Relaxed structures: SrS

Hydrostatic pressure was applied to SrS. The atoms and the lattice relaxed at each pressure.

SrS (Fm-3m), at 1.5 GPa, relaxed in PBE (GPAW):
{"group": "Fm-3m", "cell": {"a": 6.002}, "sites": [["S", "4b", 0, 0, 0.5], ["Sr", "4a", 0, 0, 0]]}

SrS (Fm-3m), at 3 GPa, relaxed in PBE (GPAW):
{"group": "Fm-3m", "cell": {"a": 5.951}, "sites": [["S", "4b", 0, 0, 0.5], ["Sr", "4a", 0, 0, 0]]}

SrS (Fm-3m), at 4.5 GPa, relaxed in r2SCAN (VASP):
{"group": "Fm-3m", "cell": {"a": 5.901}, "sites": [["S", "4b", 0, 0, 0.5], ["Sr", "4a", 0, 0, 0]]}

SrS (Fm-3m), at 4.5 GPa, relaxed in PBE (GPAW):
{"group": "Fm-3m", "cell": {"a": 5.905}, "sites": [["S", "4b", 0, 0, 0.5], ["Sr", "4a", 0, 0, 0]]}
